Trigonal Pb2Zn4SSe5 from first principles

Pb2Zn4SSe5 was built from Pb2Cd4SSe5 (P3m1; itself made from CdSe by substitution) by replacing Cd by Zn.

How was it computed?
Structure relaxed by HSE06 in the program VASP. Relaxed separately: r2SCAN (VASP) and the machine-learned potential PET-OMat-S.

Computing times, on virtual CPUs of a shared Intel Xeon server
Method | k-points | One run
HSE06 (VASP) | 4×4×1 | 6 min on 12 CPUs
r2SCAN (VASP) | 6×6×1 | 3.7 min on 2 CPUs
B3PW91 (VASP) | 4×4×1 | 3.7 min on 16 CPUs
PET-OMat-S | n/a | under 1 s on 1 CPU
One run is the wall time to compute the 12-atom cell from scratch, at fixed geometry with those k-points, plus any analysis of its bands, orbitals and charges, which differs between methods. Semilocal runs correct the energies, forces and stresses of HSE06 (VASP) for a coarse k-mesh, and a single run's time leaves them out.

A machine-learned potential finds that this structure, once disturbed, distorts and gains at least 41 meV per atom. Spin-orbit coupling is left out of the properties listed below, though the crystal holds Pb. The formation energy's elemental references include the S8 molecule. The HSE06 k-mesh is coarse, which can put its gap about 0.05 eV off.

Where are the atoms?
Trigonal, P3m1 (No. 156), with a = 4.057 Å, c = 22.562 Å
S 1b (1/3, 2/3, 0.5031)
Se 1c (2/3, 1/3, 0.2919), 1b (1/3, 2/3, 0.0801), 1c (2/3, 1/3, 0.6436), 1c (2/3, 1/3, 0.9351), 1b (1/3, 2/3, 0.7892)
Zn 1c (2/3, 1/3, 0.5307), 1b (1/3, 2/3, 0.6759), 1c (2/3, 1/3, 0.8218), 1b (1/3, 2/3, 0.9670)
Pb 1c (2/3, 1/3, 0.1503), 1b (1/3, 2/3, 0.3631)

What does the calculation predict?
Property | Method and value
Band gap (eV) | HSE06 gives 1.03, r2SCAN gives 0.62
Formation energy (eV/atom) | HSE06 gives −0.673, r2SCAN gives −0.684, PET-OMat-S gives −0.572
Volume per atom (Å³) | HSE06 gives 26.79, r2SCAN gives 26.38, PET-OMat-S gives 27.32
Harmonic-mean electron mass (m_e) | HSE06 gives 1.144, r2SCAN gives 1.174

In HSE06 the gap is indirect. The hybrid B3PW91 in the program VASP disagrees on the band gap, giving 1.46 eV.

What is known of its stability?
At 0 K, PET-OMat-S finds a vibration that is very soft or unstable.